Relaxed structures from a DFT study of 2H-WSe2 (P63/mmc) with As on 6.25% of the Se sites (2.0×10²¹ cm⁻³); bulk layered crystal, periodic array of neutral dopants, at the undoped r2SCAN+rVV10 lattice

They can include metastable forms, forms that only their symmetry keeps from distorting, and reference structures, such as a clean host or a free molecule. Many lattices were held, and may come from another functional.

A doped cell (W8AsSe15), relaxed in r2SCAN+rVV10 on the undoped crystal's lattice:
{"group": "P3m1", "cell": {"a": 6.6, "c": 13.151}, "sites": [["As", "1b", "1/3", "2/3", 0.6187], ["Se", "1a", 0, 0, 0.1248], ["Se", "1a", 0, 0, 0.3784], ["Se", "1b", "1/3", "2/3", 0.8756], ["Se", "3d", 0.0007, 0.5004, 0.3786], ["Se", "3d", 0.3321, 0.166, 0.8739], ["Se", "3d", 0.3343, 0.1671, 0.6212], ["Se", "3d", 0.5001, 0.0002, 0.1246], ["W", "1a", 0, 0, 0.7471], ["W", "1b", "1/3", "2/3", 0.2516], ["W", "3d", 0.004, 0.502, 0.7473], ["W", "3d", 0.3336, 0.1668, 0.2518]]}
